Relaxed structures: CaF2

In CaF2, one Ca atom in 8 was replaced by Mg or Sr. All runs used one cell of 24 atoms, in which the atoms and the lattice relaxed.

CaF2 (Pnma), relaxed in HSE06:
{"group": "Pnma", "cell": {"a": 5.961, "b": 3.607, "c": 7.013}, "sites": [["Ca", "4c", 0.2491, 0.75, 0.6063], ["F", "4c", 0.016, 0.75, 0.3389], ["F", "4c", 0.1416, 0.75, 0.923]]}

Mg substituting for Ca in CaF2 (Pnma), 1 in 8, relaxed in HSE06:
24
Lattice="-5.9888 3.639 0.1191 5.9888 3.639 -0.1191 0.1408 -3.639 -6.8291" pbc="T T T"
F 0.895 -0.91 -6.289
F 0.895 2.73 -6.289
Ca -1.402 -0.936 -6.091
Ca -1.402 2.756 -6.091
F 3.097 0.91 -5.791
F -3.059 0.91 -5.538
F -0.096 4.549 -4.615
F -0.07 0.91 -4.295
Ca 1.612 -0.957 -4.136
Ca 1.612 2.777 -4.136
F 4.02 2.802 -3.919
F -1.969 2.657 -3.8
F 2.255 0.91 -3.003
Mg -1.524 0.91 -2.941
F -3.516 0.91 -2.808
Ca -1.406 4.549 -2.631
F 0.353 3.004 -2.264
F -5.636 2.455 -2.145
F 2.977 2.625 -1.061
F -0.957 0.91 -1.025
F -3.012 2.833 -0.942
Ca 1.442 0.91 -0.798
Ca 1.504 4.549 -0.812
F -0.913 4.549 -0.413

Mg substituting for Ca in CaF2 (Pnma), 1 in 8, relaxed in PBEsol:
24
Lattice="-5.9165 3.5849 0.0976 5.9165 3.5849 -0.0976 0.1154 -3.5849 -6.7892" pbc="T T T"
F 0.874 -0.903 -6.266
F 0.874 2.695 -6.266
Ca -1.406 -0.922 -6.051
Ca -1.406 2.715 -6.051
F 3.004 0.896 -5.728
F -3.033 0.896 -5.529
F -0.099 4.481 -4.571
F -0.073 0.896 -4.311
Ca 1.577 -0.94 -4.127
Ca 1.577 2.732 -4.127
F 3.954 2.754 -3.886
F -1.963 2.623 -3.789
F 2.206 0.896 -2.978
Mg -1.487 0.896 -2.887
F -3.508 0.896 -2.802
Ca -1.416 4.481 -2.599
F 0.317 2.903 -2.247
F -5.6 2.474 -2.149
F 2.967 2.583 -1.073
F -2.949 2.794 -0.975
F -0.965 0.896 -0.939
Ca 1.418 0.896 -0.803
Ca 1.482 4.481 -0.806
F -0.878 4.481 -0.415

Mg substituting for Ca in CaF2 (Pnma), 1 in 8, relaxed in r2SCAN:
24
Lattice="-5.9342 3.5843 0.0915 5.9342 3.5843 -0.0915 0.1086 -3.5843 -6.8038" pbc="T T T"
F 0.876 -0.909 -6.29
F 0.876 2.701 -6.29
Ca -1.409 -0.923 -6.052
Ca -1.409 2.715 -6.052
F 2.991 0.896 -5.724
F -3.059 0.896 -5.529
F -0.118 4.48 -4.589
F -0.094 0.896 -4.333
Ca 1.584 -0.943 -4.148
Ca 1.584 2.735 -4.148
F 3.965 2.756 -3.877
F -1.969 2.62 -3.786
F 2.2 0.896 -2.997
Mg -1.5 0.896 -2.897
F -3.515 0.896 -2.808
Ca -1.44 4.48 -2.576
F -5.613 2.482 -2.157
F 0.321 2.894 -2.249
F 2.994 2.562 -1.081
F -2.941 2.814 -0.989
F -0.988 0.896 -0.946
Ca 1.405 0.896 -0.826
Ca 1.492 4.48 -0.811
F -0.865 4.48 -0.4

Sr substituting for Ca in CaF2 (Pnma), 1 in 8, relaxed in HSE06:
24
Lattice="-6.011 3.6412 -0.0198 6.011 3.6412 0.0198 -0.0233 -3.6412 -7.0714" pbc="T T T"
F 0.851 -0.899 -6.521
F 0.851 2.72 -6.521
Ca -1.526 -0.926 -6.329
Ca -1.526 2.747 -6.329
F 2.908 0.91 -6.01
F -3.095 0.91 -5.933
F -0.066 0.91 -4.696
F -0.108 4.552 -4.687
Ca 1.462 -0.906 -4.277
Ca 1.462 2.726 -4.277
F 3.801 2.659 -4.115
F -2.21 2.802 -4.135
F -3.933 0.91 -3.032
F 2.097 0.91 -2.939
Ca -1.508 4.552 -2.803
Sr -1.534 0.91 -2.734
F 0.085 -1.003 -2.396
F 0.085 2.823 -2.396
F -2.889 2.711 -1.158
F 3.122 2.75 -1.138
Ca 1.455 4.552 -0.757
Ca 1.569 0.91 -0.682
F -0.75 0.91 -0.462
F -0.882 4.552 -0.528

Sr substituting for Ca in CaF2 (Pnma), 1 in 8, relaxed in PBEsol:
24
Lattice="-5.9505 3.5979 -0.0195 5.9505 3.5979 0.0195 -0.023 -3.5979 -7.0088" pbc="T T T"
F 0.843 -0.888 -6.473
F 0.843 2.687 -6.473
Ca -1.507 -0.913 -6.259
Ca -1.507 2.712 -6.259
F -3.081 0.899 -5.864
F 2.863 0.899 -5.942
F -0.084 0.899 -4.674
F -0.117 4.497 -4.653
Ca 1.452 -0.896 -4.255
Ca 1.452 2.695 -4.255
F 3.766 2.626 -4.07
F -2.184 2.771 -4.089
F -3.892 0.899 -3.013
F 2.07 0.899 -2.925
Ca -1.497 4.497 -2.763
Sr -1.514 0.899 -2.701
F 0.101 -0.991 -2.362
F 0.101 2.79 -2.362
F -2.85 2.683 -1.156
F 3.1 2.714 -1.136
Ca 1.439 4.497 -0.766
Ca 1.551 0.899 -0.69
F -0.878 4.497 -0.517
F -0.747 0.899 -0.447

Sr substituting for Ca in CaF2 (Pnma), 1 in 8, relaxed in r2SCAN:
24
Lattice="-5.9739 3.5977 -0.0161 5.9739 3.5977 0.0161 -0.019 -3.5977 -7.03" pbc="T T T"
F 0.851 -0.889 -6.506
F 0.851 2.688 -6.506
Ca -1.501 -0.911 -6.258
Ca -1.501 2.71 -6.258
F -3.108 0.899 -5.864
F 2.859 0.899 -5.945
F -0.104 0.899 -4.711
F -0.126 4.497 -4.675
Ca 1.472 -0.897 -4.29
Ca 1.472 2.696 -4.29
F 3.79 2.622 -4.072
F -2.184 2.774 -4.088
F -3.901 0.899 -3.033
F 2.072 0.899 -2.952
Sr -1.515 0.899 -2.699
Ca -1.511 4.497 -2.748
F 0.125 -0.993 -2.353
F 0.125 2.792 -2.353
F -2.852 2.692 -1.165
F 3.122 2.704 -1.148
Ca 1.437 4.497 -0.791
Ca 1.547 0.899 -0.712
F -0.885 4.497 -0.508
F -0.76 0.899 -0.436
